Relaxed structures: NbWMo4

Films of NbWMo4 with (010) faces were cut to different thicknesses. Each has the bulk's composition, and bare surfaces. Indices refer to the conventional cell of the ordered crystal (Cmm2). The in-plane lattice was held at the bulk's, and all atoms relaxed.

NbWMo4 (Cmm2), relaxed in PBEsol:
{"group": "Cmm2", "cell": {"a": 3.151, "b": 4.466, "c": 13.398}, "sites": [["Mo", "2a", 0, 0, 0.3378], ["Mo", "2a", 0, 0, 0.6673], ["Mo", "2a", 0, 0, 0.9947], ["Mo", "2b", 0, 0.5, 0.8318], ["Nb", "2b", 0, 0.5, 0.1663], ["W", "2b", 0, 0.5, 0.502]]}

The (010) surface of NbWMo4 (Cmm2), 4.5 Å film, relaxed in r2SCAN:
12
Lattice="3.1715 0 0 0 13.4867 0 0 0 15.2328" pbc="T T F"
Nb 0 2.267 6.389
Mo 1.586 0.113 6.622
Mo 1.586 4.41 6.593
W 0 6.667 6.63
Mo 1.586 8.964 6.66
Mo 0 11.296 6.667
Mo 0 0.113 8.611
Mo 0 4.41 8.64
W 1.586 6.667 8.602
Mo 0 8.964 8.573
Mo 1.586 11.296 8.566
Nb 1.586 2.267 8.844

The (010) surface of NbWMo4 (Cmm2), 4.5 Å film, relaxed in PBEsol:
12
Lattice="3.1513 0 0 0 13.3975 0 0 0 15.2328" pbc="T T F"
Nb 0 2.249 6.408
Mo 1.576 0.095 6.627
Mo 1.576 4.39 6.6
W 0 6.634 6.629
Mo 1.576 8.913 6.657
Mo 0 11.213 6.663
Mo 0 0.095 8.606
Mo 0 4.39 8.632
W 1.576 6.634 8.604
Mo 0 8.913 8.576
Mo 1.576 11.213 8.57
Nb 1.576 2.249 8.825

The (010) surface of NbWMo4 (Cmm2), 6.7 Å film, relaxed in r2SCAN:
18
Lattice="3.1715 0 0 0 13.4867 0 0 0 17.4656" pbc="T T F"
Nb 0 2.248 6.384
Mo 1.586 4.556 6.561
W 0 6.749 6.577
Mo 1.586 8.989 6.61
Mo 0 11.235 6.587
Mo 1.586 13.425 6.58
Nb 1.586 2.25 8.733
Mo 0 4.5 8.733
W 1.586 6.733 8.733
Mo 0 8.993 8.733
Mo 1.586 11.25 8.733
Mo 0 13.479 8.733
Mo 1.586 4.556 10.905
W 0 6.749 10.889
Mo 1.586 8.989 10.856
Mo 0 11.235 10.879
Mo 1.586 13.425 10.886
Nb 0 2.248 11.082

The (010) surface of NbWMo4 (Cmm2), 6.7 Å film, relaxed in PBEsol:
18
Lattice="3.1513 0 0 0 13.3975 0 0 0 17.4656" pbc="T T F"
Nb 0 2.229 6.412
Mo 1.576 4.52 6.581
W 0 6.709 6.585
Mo 1.576 8.934 6.618
Mo 0 11.156 6.603
Mo 1.576 13.342 6.595
Nb 1.576 2.232 8.733
Mo 0 4.468 8.733
W 1.576 6.692 8.733
Mo 0 8.937 8.733
Mo 1.576 11.176 8.733
Mo 0 13.389 8.733
Mo 1.576 8.934 10.847
Mo 1.576 4.52 10.885
W 0 6.709 10.88
Mo 0 11.156 10.862
Mo 1.576 13.342 10.871
Nb 0 2.229 11.053

The (010) surface of NbWMo4 (Cmm2), 8.9 Å film, relaxed in r2SCAN:
24
Lattice="3.1715 0 0 0 13.4867 0 0 0 19.6985" pbc="T T F"
Nb 0 2.241 6.408
Mo 1.586 4.562 6.561
W 0 6.764 6.575
Mo 1.586 8.975 6.585
Mo 0 11.221 6.608
Mo 1.586 13.435 6.579
Nb 1.586 2.251 8.697
Mo 0 4.533 8.706
W 1.586 6.752 8.729
Mo 0 8.989 8.724
Mo 1.586 11.229 8.722
Mo 0 13.452 8.711
Nb 0 2.251 11.001
Mo 1.586 4.533 10.992
W 0 6.752 10.969
Mo 1.586 8.989 10.975
Mo 0 11.229 10.976
Mo 1.586 13.452 10.988
Mo 0 4.562 13.137
W 1.586 6.764 13.124
Mo 0 8.975 13.114
Mo 1.586 11.221 13.09
Mo 0 13.435 13.12
Nb 1.586 2.241 13.291

The (010) surface of NbWMo4 (Cmm2), 8.9 Å film, relaxed in PBEsol:
24
Lattice="3.1513 0 0 0 13.3975 0 0 0 19.6985" pbc="T T F"
Nb 0 2.226 6.442
Mo 1.576 4.525 6.589
W 0 6.721 6.589
Mo 1.576 8.923 6.607
Mo 0 11.148 6.622
Mo 1.576 13.346 6.605
Nb 1.576 2.234 8.708
Mo 0 4.499 8.718
W 1.576 6.709 8.737
Mo 0 8.934 8.733
Mo 1.576 11.155 8.735
Mo 0 13.363 8.722
Nb 0 2.234 10.99
Mo 1.576 4.499 10.98
W 0 6.709 10.962
Mo 1.576 8.934 10.965
Mo 0 11.155 10.964
Mo 1.576 13.363 10.976
Mo 0 4.525 13.11
W 1.576 6.721 13.11
Mo 0 8.923 13.091
Mo 1.576 11.148 13.077
Mo 0 13.346 13.093
Nb 1.576 2.226 13.256
